Trigonal CaGa2Sb2 from first principles

CaGa2Sb2 was built from CaGa2As2 (R-3m) by replacing As by Sb.

The geometry is from PBE (VASP, 450 eV cutoff) under symmetry constraints. Values from the machine-learned potential PET-MAD-S 1.6 follow a separate relaxation.

Computing times, on virtual CPUs of a shared server
Method | k-points | One run
PBE (VASP) | 12×12×12 | 4.3 min on 1 CPU
SCAN (VASP) | 12×12×12 | 7.2 min on 4 CPUs
PET-MAD-S 1.6 | n/a | under 1 s on 1 CPU
One run is the wall time to compute the 5-atom cell from scratch, at fixed geometry with those k-points, plus any analysis of its bands, orbitals and charges, which differs between methods.

The density of states is a broadened average over interpolated bands, and can be 20% or more from the value at the Fermi level itself.

Formation energy (eV/atom): PBE gives −0.445, PET-MAD-S 1.6 gives −0.564
Volume per atom (Å³): PBE gives 28.80, PET-MAD-S 1.6 gives 28.03
Bulk modulus (GPa): PET-MAD-S 1.6 gives 46
Density of states at E_F (states/eV per atom): PBE gives 0.07

It has no band gap in PBE, and the states at the Fermi level are mainly Ga s and Sb p.

At 0 K, PET-MAD-S 1.6 finds no imaginary vibration in a supercell of 80 atoms.

data_CaGa2Sb2
_symmetry_space_group_name_H-M 'R-3m'
_symmetry_Int_Tables_number 166
_cell_length_a 4.349
_cell_length_b 4.349
_cell_length_c 26.376
_cell_angle_alpha 90
_cell_angle_beta 90
_cell_angle_gamma 120
loop_
_atom_site_label
_atom_site_fract_x
_atom_site_fract_y
_atom_site_fract_z
Ca1 0 0 0
Ga1 0 0 0.4529
Sb1 0 0 0.2552